Relaxed structures: ZnIn2S4

A uniaxial stress strained ZnIn2S4 along [1-100]. Positive strain is tensile. The atoms and the rest of the lattice relaxed, so that the only stress is the imposed one.

ZnIn2S4 (P63mc), relaxed in PBE+D3(BJ) (our DFT code):
{"group": "P6_3mc", "cell": {"a": 3.883, "c": 24.351}, "sites": [["In", "2b", "1/3", "2/3", 0.0934], ["In", "2b", "1/3", "2/3", 0.7568], ["S", "2a", 0, 0, 0.0494], ["S", "2a", 0, 0, 0.3086], ["S", "2b", "1/3", "2/3", 0.1941], ["S", "2b", "1/3", "2/3", 0.9352], ["Zn", "2a", 0, 0, 0.413]]}

ZnIn2S4 (P63mc), relaxed in r2SCAN+rVV10 (our DFT code):
{"group": "P6_3mc", "cell": {"a": 3.875, "c": 24.462}, "sites": [["In", "2b", "1/3", "2/3", 0.0943], ["In", "2b", "1/3", "2/3", 0.7567], ["S", "2a", 0, 0, 0.0511], ["S", "2a", 0, 0, 0.3078], ["S", "2b", "1/3", "2/3", 0.194], ["S", "2b", "1/3", "2/3", 0.9338], ["Zn", "2a", 0, 0, 0.4129]]}

ZnIn2S4 (P63mc), relaxed in optB88-vdW (SIESTA):
{"group": "P6_3mc", "cell": {"a": 3.948, "c": 24.736}, "sites": [["In", "2b", "1/3", "2/3", 0.0932], ["In", "2b", "1/3", "2/3", 0.7565], ["S", "2a", 0, 0, 0.0486], ["S", "2a", 0, 0, 0.3086], ["S", "2b", "1/3", "2/3", 0.1942], ["S", "2b", "1/3", "2/3", 0.9364], ["Zn", "2a", 0, 0, 0.4129]]}

ZnIn2S4 (P63mc), -1% uniaxial strain along [1-100], relaxed in PBE+D3(BJ) (our DFT code):
{"group": "Cmc2_1", "cell": {"a": 3.897, "b": 6.659, "c": 24.416}, "sites": [["In", "4a", 0, 0.3339, 0.2433], ["In", "4a", 0, 0.3345, 0.9063], ["S", "4a", 0, 0.0008, 0.6913], ["S", "4a", 0, 0.001, 0.4507], ["S", "4a", 0, 0.3326, 0.8059], ["S", "4a", 0, 0.3375, 0.0647], ["Zn", "4a", 0, 0.0024, 0.0872]]}

ZnIn2S4 (P63mc), -1% uniaxial strain along [1-100], relaxed in optB88-vdW (SIESTA):
{"group": "Cmc2_1", "cell": {"a": 3.962, "b": 6.77, "c": 24.803}, "sites": [["In", "4a", 0, 0.3344, 0.2435], ["In", "4a", 0, 0.3352, 0.9065], ["S", "4a", 0, 0.0002, 0.6913], ["S", "4a", 0, 0.0002, 0.4514], ["S", "4a", 0, 0.3322, 0.8058], ["S", "4a", 0, 0.3378, 0.0635], ["Zn", "4a", 0, 0.0028, 0.0874]]}

ZnIn2S4 (P63mc), -2% uniaxial strain along [1-100], relaxed in PBE+D3(BJ) (our DFT code):
{"group": "Cmc2_1", "cell": {"a": 3.913, "b": 6.591, "c": 24.469}, "sites": [["In", "4a", 0, 0.3361, 0.2433], ["In", "4a", 0, 0.3367, 0.9062], ["S", "4a", 0, 0, 0.6912], ["S", "4a", 0, 0.0012, 0.4508], ["S", "4a", 0, 0.3305, 0.806], ["S", "4a", 0, 0.3449, 0.0646], ["Zn", "4a", 0, 0.0078, 0.0873]]}

ZnIn2S4 (P63mc), -2% uniaxial strain along [1-100], relaxed in optB88-vdW (SIESTA):
{"group": "Cmc2_1", "cell": {"a": 3.979, "b": 6.702, "c": 24.851}, "sites": [["In", "4a", 0, 0.338, 0.9064], ["In", "4a", 0, 0.3394, 0.2435], ["S", "4a", 0, 0.0001, 0.9515], ["S", "4a", 0, 0.0034, 0.1913], ["S", "4a", 0, 0.3277, 0.8059], ["S", "4a", 0, 0.3487, 0.0635], ["Zn", "4a", 0, 0.0119, 0.0876]]}

ZnIn2S4 (P63mc), -3% uniaxial strain along [1-100], relaxed in PBE+D3(BJ) (our DFT code):
{"group": "Cmc2_1", "cell": {"a": 3.932, "b": 6.524, "c": 24.503}, "sites": [["In", "4a", 0, 0.3361, 0.906], ["In", "4a", 0, 0.3476, 0.2433], ["S", "4a", 0, 0.0045, 0.4509], ["S", "4a", 0, 0.0098, 0.1912], ["S", "4a", 0, 0.3198, 0.8061], ["S", "4a", 0, 0.3601, 0.0645], ["Zn", "4a", 0, 0.021, 0.0875]]}

ZnIn2S4 (P63mc), -3% uniaxial strain along [1-100], relaxed in r2SCAN+rVV10 (our DFT code):
{"group": "Cmc2_1", "cell": {"a": 3.923, "b": 6.51, "c": 24.623}, "sites": [["In", "4a", 0, 0.3369, 0.9052], ["In", "4a", 0, 0.3474, 0.2434], ["S", "4a", 0, 0.0036, 0.4492], ["S", "4a", 0, 0.0097, 0.192], ["S", "4a", 0, 0.3209, 0.8062], ["S", "4a", 0, 0.3588, 0.0659], ["Zn", "4a", 0, 0.0196, 0.0876]]}

ZnIn2S4 (P63mc), -3% uniaxial strain along [1-100], relaxed in optB88-vdW (SIESTA):
{"group": "Cmc2_1", "cell": {"a": 3.996, "b": 6.633, "c": 24.901}, "sites": [["In", "4a", 0, 0.3368, 0.9062], ["In", "4a", 0, 0.3484, 0.2435], ["S", "4a", 0, 0.0036, 0.4515], ["S", "4a", 0, 0.0107, 0.1912], ["S", "4a", 0, 0.3189, 0.8059], ["S", "4a", 0, 0.3605, 0.0633], ["Zn", "4a", 0, 0.0216, 0.0878]]}

ZnIn2S4 (P63mc), -3% uniaxial strain along [1-100], other dimensions held, relaxed in PBE+D3(BJ) (our DFT code):
{"group": "Cmc2_1", "cell": {"a": 3.883, "b": 6.524, "c": 24.351}, "sites": [["In", "4a", 0, 0.3364, 0.9066], ["In", "4a", 0, 0.3394, 0.2433], ["S", "4a", 0, 0.0021, 0.4521], ["S", "4a", 0, 0.0028, 0.1904], ["S", "4a", 0, 0.3269, 0.8062], ["S", "4a", 0, 0.3484, 0.0635], ["Zn", "4a", 0, 0.0109, 0.0874]]}

ZnIn2S4 (P63mc), -3% uniaxial strain along [1-100], other dimensions held, relaxed in optB88-vdW (SIESTA):
{"group": "Cmc2_1", "cell": {"a": 3.948, "b": 6.633, "c": 24.734}, "sites": [["In", "4a", 0, 0.3381, 0.9068], ["In", "4a", 0, 0.3402, 0.2435], ["S", "4a", 0, 0.0004, 0.4526], ["S", "4a", 0, 0.0037, 0.1906], ["S", "4a", 0, 0.3263, 0.8061], ["S", "4a", 0, 0.3492, 0.0625], ["Zn", "4a", 0, 0.0118, 0.0875]]}
